Crystal record: TaAg6Sb (P4/mmm)

This crystal was built from TaPd6Sb (P4/mmm) by replacing Pd by Ag.

Method
We optimised the atoms and lattice with plane-wave PBEsol in our DFT code, keeping the symmetry. For comparison we relaxed it with the hybrid HSE06 (our DFT code), the machine-learned potential MACE-MPA-0 and r2SCAN (our DFT code).

Computing times, on virtual CPUs of a shared AMD EPYC server
Method | k-points | One run
PBEsol (our DFT code) | 9×9×5 | 43 s on 1 CPU
r2SCAN (our DFT code) | 9×9×5 | 31 s on 1 CPU
TM (VASP) | 9×9×5 | not given
HSE06 (our DFT code) | 7×7×4 | 45 s on 6 CPUs
MACE-MPA-0 | n/a | under 1 s on 1 CPU
One run is the wall time to compute the 8-atom cell from scratch, at fixed geometry with those k-points, plus any analysis of its bands, orbitals and charges, which differs between methods.

HSE06 tends to make a metal's bands too wide and its moments too large, so a GGA is often nearer to measurement. The density of states is a broadened average over interpolated bands, and can be 20% or more from the value at the Fermi level itself.

Structure
The crystal is tetragonal (P4/mmm). Its primitive cell in POSCAR format:
TaAg6Sb
1.0
4.2461 0 0
0 4.2461 0
0 0 7.8988
Ag Sb Ta
6 1 1
Direct
0.5 0.5 0
0.5 0.5 0.5
0 0.5 0.2394
0 0.5 0.7606
0.5 0 0.2394
0.5 0 0.7606
0 0 0.5
0 0 0

Properties
Property | PBEsol | HSE06 | MACE-MPA-0 | r2SCAN
Formation energy (eV/atom) | 0.266 | 0.310 | 0.272 | 0.319
Volume per atom (Å³) | 17.80 | 18.46 | 18.87 | 18.36
Bulk modulus (GPa) | 117 | 101 | 82 | 107
Density of states at E_F (states/eV per atom) | 0.76 | 0.39 | n/a | 0.56
Shear modulus (GPa) | 24 | 18 | 20 | 23
Debye temperature from elasticity (K) | 189 | 165 | 177 | 186
Highest phonon at Γ (cm⁻¹) | 163 | 156 | 136 | 157

It has no band gap in PBEsol, and the states at the Fermi level are mainly Ta d. It has none in HSE06 either.

Stability
At 0 K, PBEsol finds no imaginary vibration at the zone centre, though MACE-MPA-0 finds a vibration that is very soft or unstable. In PBEsol it is unstable against its elements.